Relaxed structures: HfTaNb2Ni4Si8

In HfTaNb2Ni4Si8, the spins of the Ni atoms were started parallel, alternating in sign from one plane of Ni to the next, or absent. Indices refer to the conventional cell of the ordered crystal (I4mm). On the tetragonal axes of the simpler crystal in which Ta and Hf aren't told apart, (110) is of the type {100} and (101) is of the type {111}. The atoms, the lattice and the sizes of the moments relaxed in each state.

HfTaNb2Ni4Si8 (I4mm), spins ferromagnetic, relaxed in PBEsol:
{"group": "I4mm", "cell": {"a": 5.052, "c": 17.208}, "sites": [["Hf", "2a", 0, 0, 0.4975], ["Nb", "4b", 0, 0.5, 0.2323], ["Ni", "8c", 0.2488, 0.2488, 0.8657], ["Si", "2a", 0, 0, 0.2821], ["Si", "2a", 0, 0, 0.7803], ["Si", "4b", 0, 0.5, 0.4491], ["Si", "8c", 0.2485, 0.2485, 0.1177], ["Ta", "2a", 0, 0, 0.0013]]}

HfTaNb2Ni4Si8 (started in I4mm), spins alternating (110) planes, relaxed in PBEsol:
{"group": "Fmm2", "cell": {"a": 7.144, "b": 7.145, "c": 17.21}, "sites": [["Hf", "4a", 0, 0, 0.4975], ["Nb", "8b", 0.25, 0.25, 0.2323], ["Ni", "8c", 0, 0.2488, 0.8657], ["Ni", "8d", 0.2488, 0, 0.8657], ["Si", "4a", 0, 0, 0.2821], ["Si", "4a", 0, 0, 0.7804], ["Si", "8b", 0.25, 0.25, 0.4491], ["Si", "8c", 0, 0.2486, 0.1176], ["Si", "8d", 0.2486, 0, 0.1177], ["Ta", "4a", 0, 0, 0.0014]]}

HfTaNb2Ni4Si8 (started in I4mm), spins alternating (101) planes, relaxed in PBEsol:
{"group": "Cm", "cell": {"a": 17.937, "b": 5.052, "c": 5.052, "beta": 106.35}, "sites": [["Hf", "2a", 0.0025, 0.5, 0.5029], ["Nb", "2a", 0.2677, 0.5, 0.2677], ["Nb", "2a", 0.2677, 0, 0.7677], ["Ni", "4b", 0.1343, 0.2488, 0.3831], ["Ni", "4b", 0.1343, 0.2488, 0.8855], ["Si", "2a", 0.0509, 0, 0.5508], ["Si", "2a", 0.0509, 0.5, 0.0511], ["Si", "2a", 0.2179, 0.5, 0.7179], ["Si", "2a", 0.2196, 0, 0.2197], ["Si", "4b", 0.3823, 0.2515, 0.6337], ["Si", "4b", 0.3824, 0.2514, 0.1309], ["Ta", "2a", 0.4986, 0.5, 0.9982]]}

HfTaNb2Ni4Si8 (I4mm), no spin, relaxed in PBEsol:
{"group": "I4mm", "cell": {"a": 5.052, "c": 17.208}, "sites": [["Hf", "2a", 0, 0, 0.4975], ["Nb", "4b", 0, 0.5, 0.2323], ["Ni", "8c", 0.2488, 0.2488, 0.8657], ["Si", "2a", 0, 0, 0.2821], ["Si", "2a", 0, 0, 0.7804], ["Si", "4b", 0, 0.5, 0.4491], ["Si", "8c", 0.2485, 0.2485, 0.1176], ["Ta", "2a", 0, 0, 0.0013]]}
